Relaxed structures: Ni2Ge

Films of Ni2Ge with (10-10) faces were cut to different thicknesses. Each has the bulk's composition, and bare surfaces. The in-plane lattice was held at the bulk's, and all atoms relaxed.

The (10-10) surface of Ni2Ge (P63/mmc), 3.4 Å film, relaxed in PBEsol (Quantum ESPRESSO):
6
Lattice="3.9723 0 0 0 5.0071 0 0 0 15.2938" pbc="T T F"
Ge 0 3.755 6.499
Ni 0 1.252 6.554
Ni 1.986 0 7.647
Ni 1.986 2.504 7.647
Ni 0 3.755 8.74
Ge 0 1.252 8.795

The (10-10) surface of Ni2Ge (P63/mmc), 6.9 Å film, relaxed in PBEsol (Quantum ESPRESSO):
12
Lattice="3.9723 0 0 0 5.0071 0 0 0 18.7346" pbc="T T F"
Ge 0 3.755 6.494
Ni 0 1.252 6.571
Ni 1.986 2.512 7.611
Ni 1.986 4.998 7.611
Ge 0 1.252 8.801
Ni 0 3.755 8.816
Ni 1.986 1.252 9.919
Ge 1.986 3.755 9.934
Ni 0 0.009 11.123
Ni 0 2.495 11.123
Ge 1.986 1.252 12.24
Ni 1.986 3.755 12.164

The (10-10) surface of Ni2Ge (P63/mmc), 10.3 Å film, relaxed in PBEsol (Quantum ESPRESSO):
18
Lattice="3.9723 0 0 0 5.0071 0 0 0 22.1754" pbc="T T F"
Ge 0 3.755 6.464
Ni 0 1.252 6.569
Ni 1.986 2.51 7.631
Ni 1.986 5.001 7.631
Ge 0 1.252 8.793
Ni 0 3.755 8.802
Ge 1.986 3.755 9.904
Ni 1.986 1.252 9.98
Ni 0 0 11.088
Ni 0 2.504 11.088
Ni 1.986 3.755 12.196
Ge 1.986 1.252 12.271
Ni 0 1.252 13.374
Ge 0 3.755 13.382
Ni 1.986 0.006 14.544
Ni 1.986 2.498 14.544
Ni 0 3.755 15.607
Ge 0 1.252 15.712

The (10-10) surface of Ni2Ge (P63/mmc), 13.8 Å film, relaxed in PBEsol (Quantum ESPRESSO):
24
Lattice="3.9723 0 0 0 5.0071 0 0 0 25.6162" pbc="T T F"
Ge 0 3.755 6.485
Ni 0 1.252 6.56
Ni 1.986 2.509 7.627
Ni 1.986 5.001 7.627
Ge 0 1.252 8.787
Ni 0 3.755 8.817
Ge 1.986 3.755 9.918
Ni 1.986 1.252 9.953
Ni 0 0.003 11.104
Ni 0 2.501 11.104
Ge 1.986 1.252 12.24
Ni 1.986 3.755 12.216
Ni 0 1.252 13.4
Ge 0 3.755 13.376
Ni 1.986 2.506 14.513
Ni 1.986 5.004 14.513
Ge 0 1.252 15.698
Ni 0 3.755 15.663
Ni 1.986 1.252 16.799
Ge 1.986 3.755 16.829
Ni 0 0.006 17.989
Ni 0 2.498 17.989
Ge 1.986 1.252 19.131
Ni 1.986 3.755 19.056
